Relaxed structures: In5Cl9

In In5Cl9 at 6 GPa, every In atom was replaced by Al, Ga or Tl. Each began in the structure of In5Cl9, and the atoms and the lattice relaxed at 6 GPa within its symmetry.

Al5Cl9 (R-3c), at 6 GPa, relaxed in PBEsol (VASP):
{"group": "R-3c", "cell": {"a": 10.968, "c": 15.67}, "sites": [["Al", "12c", 0, 0, 0.15], ["Al", "18e", 0, 0.3261, 0.75], ["Cl", "18e", 0, 0.1622, 0.25], ["Cl", "36f", 0.0072, 0.1799, 0.9155]]}

Ga5Cl9 (R-3c), at 6 GPa, relaxed in PBEsol (VASP):
{"group": "R-3c", "cell": {"a": 11.083, "c": 15.592}, "sites": [["Cl", "18e", 0, 0.1637, 0.25], ["Cl", "36f", 0.0085, 0.1841, 0.917], ["Ga", "12c", 0, 0, 0.145], ["Ga", "18e", 0, 0.3183, 0.75]]}

Tl5Cl9 (R-3c), at 6 GPa, relaxed in PBEsol (VASP):
{"group": "R-3c", "cell": {"a": 11.829, "c": 15.94}, "sites": [["Cl", "18e", 0, 0.1669, 0.25], ["Cl", "36f", 0.0122, 0.1966, 0.9222], ["Tl", "12c", 0, 0, 0.1369], ["Tl", "18e", 0, 0.3249, 0.75]]}
